Relaxed structures: ScCuSi

In ScCuSi, one Si atom in 9 (next to 6 Cu and 3 Sc) was replaced by As or In. All runs used one cell of 27 atoms, in which the atoms and the lattice relaxed.

ScCuSi (P-62m), relaxed in PBE (VASP):
{"group": "P-62m", "cell": {"a": 6.425, "c": 3.949}, "sites": [["Cu", "3g", 0, 0.7572, 0.5], ["Sc", "3f", 0, 0.4299, 0], ["Si", "1a", 0, 0, 0], ["Si", "2d", "1/3", "2/3", 0.5]]}

As substituting for Si (next to 6 Cu and 3 Sc) in ScCuSi (P-62m), 1 in 9, relaxed in PBE (VASP):
{"group": "R3m", "cell": {"a": 11.168, "c": 11.86}, "sites": [["As", "3a", 0, 0, 0.1667], ["Cu", "9b", 0.1627, 0.0813, 0.6662], ["Cu", "9b", 0.1653, 0.0827, 0.9931], ["Cu", "9b", 0.1656, 0.0828, 0.3406], ["Sc", "9b", 0.0485, 0.5242, 0.1663], ["Sc", "9b", 0.0491, 0.5245, 0.834], ["Sc", "9b", 0.0497, 0.5249, 0.4998], ["Si", "3a", 0, 0, 0.5014], ["Si", "3a", 0, 0, 0.8317], ["Si", "18c", 0.0001, 0.3334, 0]]}

In substituting for Si (next to 6 Cu and 3 Sc) in ScCuSi (P-62m), 1 in 9, relaxed in PBE (VASP):
{"group": "R3m", "cell": {"a": 11.177, "c": 12.033}, "sites": [["Cu", "9b", 0.1608, 0.0804, 0.6681], ["Cu", "9b", 0.1666, 0.0833, 0.3414], ["Cu", "9b", 0.1671, 0.0835, 0.9896], ["In", "3a", 0, 0, 0.1652], ["Sc", "9b", 0.0373, 0.5187, 0.8349], ["Sc", "9b", 0.0424, 0.5212, 0.5004], ["Sc", "9b", 0.0461, 0.5231, 0.1655], ["Si", "3a", 0, 0, 0.5012], ["Si", "3a", 0, 0, 0.8325], ["Si", "18c", 0.0001, 0.3344, 0.3336]]}
